Relaxed structures: HfZrMo

The outermost plane of Zr on both faces of a (100) film of HfZrMo was replaced by Sc, Ti or Nb. The film has 15 atoms in its cell. They relaxed, at the in-plane lattice that an earlier step gave it.

A (100) film of HfZrMo, about 8 Å thick, relaxed in PBEsol:
15
Lattice="10.3151 0 0 0 3.3488 0 0 0 19.6966" pbc="T T F"
Zr 2.05 1.674 6.549
Hf 5.204 1.674 6.623
Mo 8.781 1.674 6.906
Mo 3.614 0 8.035
Hf 0.104 0 8.209
Zr 7.177 0 8.195
Zr 2.076 1.674 9.848
Hf 5.158 1.674 9.848
Mo 8.82 1.674 9.848
Hf 0.104 0 11.487
Zr 7.177 0 11.501
Mo 3.614 0 11.662
Mo 8.781 1.674 12.79
Zr 2.05 1.674 13.148
Hf 5.204 1.674 13.073

A (100) film of HfZrMo, about 8 Å thick, relaxed in r2SCAN:
15
Lattice="10.3151 0 0 0 3.3488 0 0 0 19.6966" pbc="T T F"
Zr 2.048 1.674 6.482
Hf 5.205 1.674 6.568
Mo 8.779 1.674 6.791
Mo 3.615 0 7.997
Hf 0.079 0 8.167
Zr 7.204 0 8.163
Zr 2.074 1.674 9.848
Hf 5.152 1.674 9.848
Mo 8.828 1.674 9.848
Hf 0.079 0 11.53
Zr 7.204 0 11.534
Mo 3.615 0 11.699
Mo 8.779 1.674 12.906
Hf 5.205 1.674 13.128
Zr 2.048 1.674 13.215

A (100) film of HfZrMo, about 8 Å thick, with Sc for the outermost Zr, relaxed in PBEsol:
15
Lattice="10.3151 0 0 0 3.3488 0 0 0 19.5982" pbc="T T F"
Sc 1.966 1.674 6.441
Hf 5.111 1.674 6.602
Mo 8.897 1.674 6.82
Mo 3.644 0 8.036
Zr 7.215 0 8.077
Hf 0.091 0 8.217
Zr 2.123 1.674 9.799
Hf 5.209 1.674 9.799
Mo 8.735 1.674 9.799
Hf 0.091 0 11.381
Zr 7.215 0 11.522
Mo 3.644 0 11.562
Mo 8.897 1.674 12.778
Hf 5.111 1.674 12.996
Sc 1.966 1.674 13.157

A (100) film of HfZrMo, about 8 Å thick, with Sc for the outermost Zr, relaxed in r2SCAN:
15
Lattice="10.3151 0 0 0 3.3488 0 0 0 19.5982" pbc="T T F"
Sc 1.96 1.674 6.372
Hf 5.121 1.674 6.538
Mo 8.894 1.674 6.721
Mo 3.652 0 7.99
Zr 7.235 0 8.051
Hf 0.068 0 8.176
Zr 2.124 1.674 9.799
Hf 5.19 1.674 9.799
Mo 8.741 1.674 9.799
Hf 0.068 0 11.422
Zr 7.235 0 11.547
Mo 3.652 0 11.608
Mo 8.894 1.674 12.877
Hf 5.121 1.674 13.06
Sc 1.96 1.674 13.226

A (100) film of HfZrMo, about 8 Å thick, with Ti for the outermost Zr, relaxed in PBEsol:
15
Lattice="10.3151 0 0 0 3.3488 0 0 0 19.5982" pbc="T T F"
Hf 5.181 1.674 6.576
Ti 2.127 1.674 6.697
Mo 8.756 1.674 6.903
Mo 3.592 0 7.999
Hf 0.126 0 8.136
Zr 7.16 0 8.159
Zr 2.039 1.674 9.799
Hf 5.153 1.674 9.799
Mo 8.842 1.674 9.799
Zr 7.16 0 11.439
Hf 0.126 0 11.462
Mo 3.592 0 11.599
Mo 8.756 1.674 12.695
Ti 2.127 1.674 12.901
Hf 5.181 1.674 13.022

A (100) film of HfZrMo, about 8 Å thick, with Ti for the outermost Zr, relaxed in r2SCAN:
15
Lattice="10.3151 0 0 0 3.3488 0 0 0 19.5982" pbc="T T F"
Hf 5.196 1.674 6.513
Ti 2.141 1.674 6.64
Mo 8.715 1.674 6.741
Mo 3.604 0 7.957
Hf 0.083 0 8.065
Zr 7.193 0 8.136
Zr 2.027 1.674 9.799
Hf 5.147 1.674 9.799
Mo 8.878 1.674 9.799
Hf 0.083 0 11.534
Zr 7.193 0 11.463
Mo 3.604 0 11.642
Mo 8.715 1.674 12.857
Ti 2.141 1.674 12.958
Hf 5.196 1.674 13.085

A (100) film of HfZrMo, about 8 Å thick, with Nb for the outermost Zr, relaxed in PBEsol:
15
Lattice="10.3151 0 0 0 3.3488 0 0 0 19.5982" pbc="T T F"
Hf 5.219 1.674 6.558
Nb 2.167 1.674 6.712
Mo 8.674 1.674 6.88
Mo 3.599 0 8.029
Hf 0.123 0 8.073
Zr 7.158 0 8.18
Zr 1.982 1.674 9.799
Hf 5.155 1.674 9.799
Mo 8.898 1.674 9.799
Zr 7.158 0 11.418
Hf 0.123 0 11.525
Mo 3.599 0 11.569
Mo 8.674 1.674 12.718
Nb 2.167 1.674 12.886
Hf 5.219 1.674 13.04

A (100) film of HfZrMo, about 8 Å thick, with Nb for the outermost Zr, relaxed in r2SCAN:
15
Lattice="10.3151 0 0 0 3.3488 0 0 0 19.5982" pbc="T T F"
Hf 5.238 1.674 6.501
Nb 2.189 1.674 6.654
Mo 8.621 1.674 6.755
Hf 0.098 0 8.003
Mo 3.609 0 7.991
Zr 7.176 0 8.163
Zr 1.968 1.674 9.799
Hf 5.146 1.674 9.799
Mo 8.94 1.674 9.799
Zr 7.176 0 11.435
Hf 0.098 0 11.595
Mo 3.609 0 11.607
Mo 8.621 1.674 12.843
Nb 2.189 1.674 12.944
Hf 5.238 1.674 13.097
